Computed properties of Ta4CN3 (P3m1)

The starting structure is that of TaN (P6_3mc), with 1/4 of the N replaced by C in one ordered arrangement.

How was it computed?
We optimised the atoms and lattice with plane-wave r2SCAN in VASP, keeping the symmetry. For comparison we relaxed it with PBE (VASP) and the machine-learned potential PET-OMAD-S.

Computing times, on virtual CPUs of a shared server
Method | k-points | One run
r2SCAN (VASP) | 14×14×3 | not given
r2SCAN (GPAW) | 14×14×3 | 4.7 min on 8 CPUs
PBE (VASP) | 14×14×3 | not given
SCAN (VASP) | 14×14×3 | not given
PET-OMAD-S | n/a | under 1 s on 1 CPU
One run is the wall time to compute the 8-atom cell from scratch, at fixed geometry with those k-points, plus any analysis of its bands, orbitals and charges, which differs between methods.

A machine-learned potential finds that this structure, once disturbed, distorts and gains at least 164 meV per atom. The density of states is a broadened average over interpolated bands, and can be 20% or more from the value at the Fermi level itself. The formation energy's elemental references include diamond-cubic C.

What does the calculation predict?
Formation energy (eV/atom): r2SCAN gives −0.713, PBE gives −0.571, PET-OMAD-S gives −0.662
Volume per atom (Å³): r2SCAN gives 13.25, PBE gives 13.39, PET-OMAD-S gives 13.13
Bulk modulus (GPa): PET-OMAD-S gives 247
Density of states at E_F (states/eV per atom): r2SCAN gives 0.28, PBE gives 0.32

It has no band gap in r2SCAN, and the states at the Fermi level are mainly Ta d.

What is known of its stability?
At 0 K, PET-OMAD-S finds it unstable, with imaginary vibration in a supercell of 32 atoms (down to 85i cm⁻¹).

Where are the atoms?
{"space_group": "P3m1 (No. 156)", "abc_angstrom": [3.191, 3.191, 12.021], "angles": [90, 90, 120], "sites": [["C", "1b", 0.3333, 0.6667, 0.6827], ["N", "1b", 0.3333, 0.6667, 0.1765], ["N", "1c", 0.6667, 0.3333, 0.4305], ["N", "1c", 0.6667, 0.3333, 0.9287], ["Ta", "1b", 0.3333, 0.6667, 0.0128], ["Ta", "1c", 0.6667, 0.3333, 0.2662], ["Ta", "1b", 0.3333, 0.6667, 0.5127], ["Ta", "1c", 0.6667, 0.3333, 0.76]]}